Relaxed structures: Y2Rh3Ge

In Y2Rh3Ge, every Y atom was replaced by Sc, La or Lu. Each began in the structure of Y2Rh3Ge, and the atoms and the lattice relaxed within its symmetry.

Y2Rh3Ge (R-3m), relaxed in optB88-vdW (VASP):
{"group": "R-3m", "cell": {"a": 5.589, "c": 11.887}, "sites": [["Ge", "3a", 0, 0, 0], ["Rh", "9d", 0, 0.5, 0.5], ["Y", "6c", 0, 0, 0.3708]]}

Sc2Rh3Ge (R-3m), relaxed in PBEsol (our DFT code):
{"group": "R-3m", "cell": {"a": 5.367, "c": 11.458}, "sites": [["Ge", "3a", 0, 0, 0], ["Rh", "9d", 0, 0.5, 0.5], ["Sc", "6c", 0, 0, 0.3712]]}

Sc2Rh3Ge (R-3m), relaxed in r2SCAN+SOC (our DFT code):
{"group": "R-3m", "cell": {"a": 5.415, "c": 11.463}, "sites": [["Ge", "3a", 0, 0, 0], ["Rh", "9d", 0, 0.5, 0.5], ["Sc", "6c", 0, 0, 0.3703]]}

Lu2Rh3Ge (R-3m), relaxed in PBEsol (our DFT code):
{"group": "R-3m", "cell": {"a": 5.46, "c": 11.656}, "sites": [["Ge", "3a", 0, 0, 0], ["Lu", "6c", 0, 0, 0.3715], ["Rh", "9d", 0, 0.5, 0.5]]}

Lu2Rh3Ge (R-3m), relaxed in optB88-vdW (VASP):
{"group": "R-3m", "cell": {"a": 5.536, "c": 11.74}, "sites": [["Ge", "3a", 0, 0, 0], ["Lu", "6c", 0, 0, 0.3707], ["Rh", "9d", 0, 0.5, 0.5]]}

Lu2Rh3Ge (R-3m), relaxed in r2SCAN+SOC (our DFT code):
{"group": "R-3m", "cell": {"a": 5.504, "c": 11.669}, "sites": [["Ge", "3a", 0, 0, 0], ["Lu", "6c", 0, 0, 0.3708], ["Rh", "9d", 0, 0.5, 0.5]]}

La2Rh3Ge (R-3m), held on the lattice of Y2Rh3Ge, relaxed in r2SCAN (our DFT code):
{"group": "R-3m", "cell": {"a": 5.571, "c": 11.821}, "sites": [["Ge", "3a", 0, 0, 0], ["La", "6c", 0, 0, 0.3705], ["Rh", "9d", 0, 0.5, 0.5]]}

La2Rh3Ge (R-3m), held on the lattice of Y2Rh3Ge, relaxed in PBEsol (our DFT code):
{"group": "R-3m", "cell": {"a": 5.515, "c": 11.787}, "sites": [["Ge", "3a", 0, 0, 0], ["La", "6c", 0, 0, 0.3718], ["Rh", "9d", 0, 0.5, 0.5]]}

La2Rh3Ge (R-3m), held on the lattice of Y2Rh3Ge, relaxed in r2SCAN+SOC (our DFT code):
{"group": "R-3m", "cell": {"a": 5.57, "c": 11.823}, "sites": [["Ge", "3a", 0, 0, 0], ["La", "6c", 0, 0, 0.3705], ["Rh", "9d", 0, 0.5, 0.5]]}
